Monoclinic CaTlSbBr2F4 from first principles

This crystal was built from CaTlSbCl6 (P312) by replacing 33.3% of the Cl by Br in an ordered pattern, then replacing Cl by F.

How was it computed?
r2SCAN: meta-GGA DFT (our DFT code), gave the structure
HSE06: hybrid DFT (our DFT code), at the r2SCAN geometry

Computing times, on virtual CPUs of a shared AMD EPYC server
Method | k-points | One run
r2SCAN (our DFT code) | 4×4×4 | 78 s on 1 CPU
r2SCAN (our DFT code, second run) | 4×4×4 | 43 s on 1 CPU
TASK (VASP) | 4×4×4 | not given
HSE06 (our DFT code) | 2×2×2 | 39 s on 1 CPU
HSE06+BSE (VASP) | 4×4×4 | not given
One run is the wall time to compute the 9-atom cell from scratch, at fixed geometry with those k-points, plus any analysis of its bands, orbitals and charges, which differs between methods. The time of a method with +BSE in its name includes its semilocal bands and screening, but not the run whose gap it borrows.

A machine-learned potential finds that this structure, once disturbed, distorts and gains at least 5 meV per atom. Spin-orbit coupling is left out of the properties listed below, though the crystal holds Sb and Tl. The formation energy's elemental references include the Br2 molecule.

Where are the atoms?
The crystal is monoclinic (C2). Its primitive cell in JSON:
{"lattice_angstrom": [[-0.2733, -5.5619, -3.1912], [-0.2733, 5.5619, -3.1912], [6.267, 0.0, 0.3583]], "species": ["Br", "Br", "F", "F", "F", "F", "Ca", "Sb", "Tl"], "fractional": [[0.4053, 0.0333, 0.8142], [0.9667, 0.5947, 0.1858], [0.0201, 0.3946, 0.6471], [0.6745, 0.646, 0.6711], [0.6054, 0.9799, 0.3529], [0.354, 0.3255, 0.3289], [0.3567, 0.6433, 0.5], [0.6725, 0.3275, 0.5], [0.9447, 0.0553, 0.0]]}

What does the calculation predict?
Band gap (eV): r2SCAN gives 3.33, HSE06 gives 3.91
Formation energy (eV/atom): r2SCAN gives −2.357
Volume per atom (Å³): r2SCAN gives 24.60
Mean electronic permittivity: r2SCAN gives 3.34

In r2SCAN the gap is indirect; the valence edge is mainly Br p, Sb s and F p. Excitons were added by the Bethe-Salpeter equation (HSE06+BSE, in VASP), on r2SCAN bands moved rigidly to the gap of HSE06. In tests, such excitons' binding energies lay 10 to 90% above those of published calculations. The ions are held still. In a polar crystal their screening weakens the real binding, at times severalfold if it is well under 1 eV. The equation's k-mesh and limited bands can put its refractive index 5% off, or 10% near the absorption edge. HSE06's gap is often 1 to 3 eV too narrow in a wide-gap crystal, and about 1 eV in a thin film, which puts the excitons too low by as much, and an index up to 15% too high. In HSE06+BSE, the lowest direct exciton's binding energy is 0.98 eV, the lowest bright exciton's energy is 2.99 eV and the mean refractive index at 589 nm is 2.28. The binding energy counts from the smallest direct gap, and that exciton is bright.

What is known of its stability?
At 0 K, r2SCAN finds it unstable, with imaginary vibration at the zone centre (down to 80i cm⁻¹).